Relaxed structures: WMoTe4

One point defect at a time was put into WMoTe4: Te-on-Mo antisite (site 2 of 2); W-on-Te antisite (site 6 of 8); W vacancy (site 1 of 2). The perfect cell has 24 atoms. Its lattice was held, and the atoms relaxed.

WMoTe4 (Pm), relaxed in rVV10:
{"group": "Pm", "cell": {"a": 6.391, "b": 3.557, "c": 14.217, "beta": 90.11}, "sites": [["Mo", "1a", 0.04, 0, 0.5151], ["Mo", "1b", 0.3978, 0.5, 0.5], ["Te", "1a", 0.2065, 0, 0.9039], ["Te", "1a", 0.2977, 0, 0.3603], ["Te", "1a", 0.6457, 0, 0.6109], ["Te", "1a", 0.8598, 0, 0.1566], ["Te", "1b", 0.1424, 0.5, 0.6548], ["Te", "1b", 0.3559, 0.5, 0.1112], ["Te", "1b", 0.7001, 0.5, 0.8586], ["Te", "1b", 0.7919, 0.5, 0.4039], ["W", "1a", 0.6045, 0, 0.9998], ["W", "1b", 0.9577, 0.5, 0.0154]]}

A neutral Te-on-Mo antisite (site 2 of 2) in WMoTe4 (Pm), 24-atom cell, relaxed in rVV10:
24
Lattice="0 -7.1148 0 6.3911 -3.5574 0.005 0.0165 3.5574 14.2171" pbc="T T T"
W 0.754 -7.115 0.213
W 0.762 -3.557 0.206
Te 4.606 -3.557 1.545
Te 4.609 -7.115 1.585
Te 1.366 -5.332 2.213
Te 1.366 -1.783 2.213
Te 4.041 -5.055 5.001
Te 4.041 -2.059 5.001
Te 0.638 0 5.518
Te 0.672 -3.557 5.791
Te 3.655 -7.115 7.139
Mo 3.204 -3.557 7.193
Mo 5.664 -5.092 7.291
Mo 5.664 -2.023 7.291
Te 1.654 -5.341 8.826
Te 1.654 -1.774 8.826
Te 4.817 -3.557 9.376
Te 5.672 -7.115 9.471
Te 2.403 -3.557 12.221
Te 2.43 0 12.201
Te 5.576 -5.332 12.851
Te 5.576 -1.782 12.851
W 3.035 -1.779 14.21
W 3.035 1.779 14.21

A neutral W-on-Te antisite (site 6 of 8) in WMoTe4 (Pm), 24-atom cell, relaxed in rVV10:
24
Lattice="0 -7.1148 0 6.3911 -3.5574 0.005 0.0165 3.5574 14.2171" pbc="T T T"
W 2.418 -1.779 0.065
W 2.531 -5.336 0.15
W 0.139 -6.939 0.354
W 0.139 -3.733 0.354
Te 3.992 -7.167 1.72
Te 3.992 -3.505 1.72
W 0.986 -5.336 2.116
Te 0.783 -1.779 2.241
Te 4.576 -5.336 5.052
Te 4.612 -1.779 5.062
Te 1.433 -3.598 5.624
Te 1.433 0.041 5.624
Mo 3.946 -7.1 7.03
Mo 3.946 -3.573 7.03
Mo 6.249 -5.336 7.218
Mo 6.228 -1.779 7.265
Te 2.366 -5.336 8.645
Te 2.358 -1.779 8.606
Te 5.588 -7.102 9.228
Te 5.588 -3.57 9.228
Te 1.794 -3.529 12.324
Te 1.794 -0.028 12.324
Te 4.949 -5.336 12.881
Te 5.025 -1.779 12.945

A neutral W vacancy (site 1 of 2) in WMoTe4 (Pm), 24-atom cell, relaxed in rVV10:
23
Lattice="0 -7.1148 0 6.3911 -3.5574 0.005 0.0165 3.5574 14.2171" pbc="T T T"
W 2.972 -4.997 0.175
W 0.526 -3.557 0.201
W 2.972 -2.118 0.175
Te 4.334 -7.115 1.557
Te 4.449 -3.557 1.908
Te 1.109 -5.427 2.064
Te 1.109 -1.688 2.064
Te 4.168 -5.346 5.075
Te 4.168 -1.768 5.075
Te 1.037 -3.557 5.663
Te 1.03 0 5.699
Mo 3.541 -7.115 7.075
Mo 3.556 -3.557 7.056
Mo 5.84 -5.34 7.26
Mo 5.84 -1.774 7.26
Te 1.968 -5.324 8.642
Te 1.968 -1.791 8.642
Te 5.214 -7.115 9.261
Te 5.225 -3.557 9.257
Te 2.155 0 12.208
Te 2.625 -3.557 12.543
Te 5.4 -5.418 12.863
Te 5.4 -1.697 12.863
